Relaxed structures: AuCuSn2

In AuCuSn2, one Cu atom in 6 (next to 1 Au, 1 Cu and 6 Sn) was replaced by Li, Fe or Co. All runs used one cell of 24 atoms, in which the atoms and the lattice relaxed.

AuCuSn2 (R-3), relaxed in r2SCAN:
{"group": "R-3", "cell": {"a": 7.372, "c": 15.909}, "sites": [["Au", "3a", 0, 0, 0], ["Au", "6c", 0, 0, 0.1733], ["Cu", "3b", 0, 0, 0.5], ["Cu", "6c", 0, 0, 0.338], ["Sn", "18f", 0.0051, 0.3225, 0.4144]]}

AuCuSn2 (R-3), relaxed in PBEsol:
{"group": "R-3", "cell": {"a": 7.334, "c": 15.792}, "sites": [["Au", "3a", 0, 0, 0], ["Au", "6c", 0, 0, 0.1731], ["Cu", "3b", 0, 0, 0.5], ["Cu", "6c", 0, 0, 0.3378], ["Sn", "18f", 0.0049, 0.3225, 0.4145]]}

AuCuSn2 (R-3), relaxed in HSE06:
{"group": "R-3", "cell": {"a": 7.384, "c": 15.982}, "sites": [["Au", "3a", 0, 0, 0], ["Au", "6c", 0, 0, 0.1729], ["Cu", "3b", 0, 0, 0.5], ["Cu", "6c", 0, 0, 0.3377], ["Sn", "18f", 0.0043, 0.3236, 0.415]]}

Li substituting for Cu (next to 1 Au, 1 Cu and 6 Sn) in AuCuSn2 (R-3), 1 in 6, relaxed in r2SCAN:
24
Lattice="3.6896 -6.3906 0 3.6896 6.3906 0 -3.6896 -2.1302 10.6606" pbc="T T T"
Au 0 0 0.005
Cu 3.69 -2.13 0.059
Sn 2.528 -4.152 1.366
Sn 2.519 -0.113 1.366
Sn 2.332 4.266 1.366
Au 3.69 2.13 2.523
Cu 3.69 -2.13 2.699
Au 0 0 2.788
Sn 1.327 -2.11 4.022
Sn 4.889 -0.095 4.022
Sn 1.163 2.204 4.022
Cu 3.69 -2.13 5.261
Au 3.69 2.13 5.314
Cu 0 0 5.403
Sn 2.539 -4.331 6.63
Sn -1.208 -2.027 6.63
Sn 2.359 -0.033 6.63
Au 3.69 -2.13 7.881
Cu 0 0 7.996
Au 0 -4.26 8.073
Sn 1.302 -6.366 9.299
Sn 1.173 -2.08 9.299
Sn 1.215 2.055 9.299
Li 0 0 10.643

Li substituting for Cu (next to 1 Au, 1 Cu and 6 Sn) in AuCuSn2 (R-3), 1 in 6, relaxed in PBEsol:
24
Lattice="3.6681 -6.3533 0 3.6681 6.3533 0 -3.6681 -2.1178 10.5775" pbc="T T T"
Au 0 0 0.003
Cu 3.668 -2.118 0.056
Sn 2.507 -4.129 1.343
Sn 2.507 -0.107 1.343
Sn 2.322 4.235 1.343
Au 3.668 2.118 2.512
Cu 3.668 -2.118 2.673
Au 0 0 2.758
Sn 1.318 -2.097 3.993
Sn 4.861 -0.093 3.993
Sn 1.157 2.19 3.993
Cu 3.668 -2.118 5.223
Au 3.668 2.118 5.277
Cu 0 0 5.355
Sn 2.523 -4.306 6.577
Sn -1.2 -2.015 6.577
Sn 2.345 -0.032 6.577
Au 3.668 -2.118 7.824
Cu 0 0 7.932
Au 0 -4.236 8.011
Sn 1.303 -6.328 9.239
Sn 1.161 -2.061 9.239
Sn 1.205 2.036 9.239
Li 0 0 10.559

Fe substituting for Cu (next to 1 Au, 1 Cu and 6 Sn) in AuCuSn2 (R-3), 1 in 6, spin-polarized, relaxed in r2SCAN:
24
Lattice="3.682 -6.3774 0 3.682 6.3774 0 -3.682 -2.1258 10.6322" pbc="T T T"
Au 0 0 0.001
Cu 3.682 -2.126 0.072
Sn 2.459 -4.154 1.271
Sn 2.537 -0.052 1.271
Sn 2.368 4.207 1.271
Cu 3.682 -2.126 2.637
Au 3.682 2.126 2.573
Au 0 0 2.759
Sn 1.327 -2.089 4.026
Sn 4.892 -0.104 4.026
Sn 1.146 2.193 4.026
Cu 3.682 -2.126 5.244
Au 0 -4.252 5.321
Cu 0 0 5.398
Sn 2.532 -4.318 6.606
Sn -1.209 -2.026 6.606
Sn 2.359 -0.034 6.606
Au 3.682 -2.126 7.876
Cu 0 0 7.981
Au 0 -4.252 8.088
Sn 1.334 -6.35 9.341
Sn 1.15 -2.047 9.341
Sn 1.198 2.02 9.341
Fe 0 0 10.587

Fe substituting for Cu (next to 1 Au, 1 Cu and 6 Sn) in AuCuSn2 (R-3), 1 in 6, spin-polarized, relaxed in PBEsol:
24
Lattice="3.639 -6.3029 0 3.639 6.3029 0 -3.639 -2.101 10.602" pbc="T T T"
Au 0 0 0.004
Cu 3.639 -2.101 0.066
Sn 2.372 -4.102 1.228
Sn 2.54 -0.003 1.228
Sn 2.366 4.105 1.228
Cu 3.639 -2.101 2.601
Au 3.639 2.101 2.609
Au 0 0 2.723
Sn 1.321 -2.058 4.01
Sn 4.836 -0.115 4.01
Sn 1.122 2.173 4.01
Au 0 -4.202 5.329
Cu 3.639 -2.101 5.251
Cu 0 0 5.355
Sn 2.505 -4.26 6.592
Sn -1.202 -2.004 6.592
Sn 2.337 -0.039 6.592
Au 3.639 -2.101 7.888
Cu 0 0 7.924
Au 0 -4.202 8.086
Sn 1.379 -6.275 9.343
Sn 1.106 -1.972 9.343
Sn 1.155 1.943 9.343
Fe 0 0 10.57

Co substituting for Cu (next to 1 Au, 1 Cu and 6 Sn) in AuCuSn2 (R-3), 1 in 6, relaxed in r2SCAN:
24
Lattice="3.6524 -6.3262 0 3.6524 6.3262 0 -3.6524 -2.1087 10.661" pbc="T T T"
Cu 3.652 -2.109 0.076
Sn 2.366 -4.118 1.219
Sn 2.555 0.011 1.219
Sn 2.384 4.108 1.219
Cu 3.652 -2.109 2.616
Au 3.652 2.109 2.623
Au 0 0 2.733
Sn 1.323 -2.06 4.035
Sn 4.859 -0.116 4.035
Sn 1.122 2.176 4.035
Cu 3.652 -2.109 5.275
Au 0 -4.217 5.36
Cu 0 0 5.386
Sn 2.512 -4.276 6.628
Sn -1.205 -2.012 6.628
Sn 2.345 -0.038 6.628
Au 3.652 -2.109 7.925
Cu 0 0 7.964
Au 0 -4.217 8.145
Sn 1.398 -6.293 9.412
Sn 1.099 -1.969 9.412
Sn 1.155 1.936 9.412
Co 0 0 10.619
Au 0 4.217 10.659

Co substituting for Cu (next to 1 Au, 1 Cu and 6 Sn) in AuCuSn2 (R-3), 1 in 6, relaxed in PBEsol:
24
Lattice="3.6324 -6.2914 0 3.6324 6.2914 0 -3.6324 -2.0971 10.5935" pbc="T T T"
Cu 3.632 -2.097 0.07
Sn 2.357 -4.095 1.218
Sn 2.539 0.007 1.218
Sn 2.368 4.089 1.218
Cu 3.632 -2.097 2.6
Au 3.632 2.097 2.61
Au 0 0 2.712
Sn 1.318 -2.049 4.005
Sn 4.831 -0.117 4.005
Sn 1.116 2.166 4.005
Cu 3.632 -2.097 5.248
Au 0 -4.194 5.324
Cu 0 0 5.348
Sn 2.498 -4.253 6.59
Sn -1.198 -2.002 6.59
Sn 2.332 -0.036 6.59
Au 3.632 -2.097 7.88
Cu 0 0 7.915
Au 0 -4.194 8.084
Sn 1.387 -6.259 9.348
Sn 1.094 -1.961 9.348
Sn 1.151 1.928 9.348
Co 0 0 10.555
Au 0 4.194 10.592

Co substituting for Cu (next to 1 Au, 1 Cu and 6 Sn) in AuCuSn2 (R-3), 1 in 6, relaxed in HSE06:
24
Lattice="3.6507 -6.3233 0 3.6507 6.3233 0 -3.6507 -2.1078 10.7165" pbc="T T T"
Cu 3.651 -2.108 0.076
Sn 2.345 -4.131 1.216
Sn 2.551 0.034 1.216
Sn 2.405 4.097 1.216
Cu 3.651 -2.108 2.621
Au 0 0 2.73
Au 3.651 2.108 2.653
Sn 1.311 -2.059 4.05
Sn 4.863 -0.106 4.05
Sn 1.127 2.165 4.05
Cu 3.651 -2.108 5.308
Au 0 -4.216 5.392
Cu 0 0 5.407
Sn 2.499 -4.271 6.676
Sn -1.202 -2.023 6.676
Sn 2.353 -0.029 6.676
Au 3.651 -2.108 7.974
Cu 0 0 8.003
Au 0 -4.216 8.189
Sn 1.402 -6.293 9.466
Sn 1.098 -1.962 9.466
Sn 1.15 1.932 9.466
Au 3.651 -2.108 10.709
Co 0 0 10.676
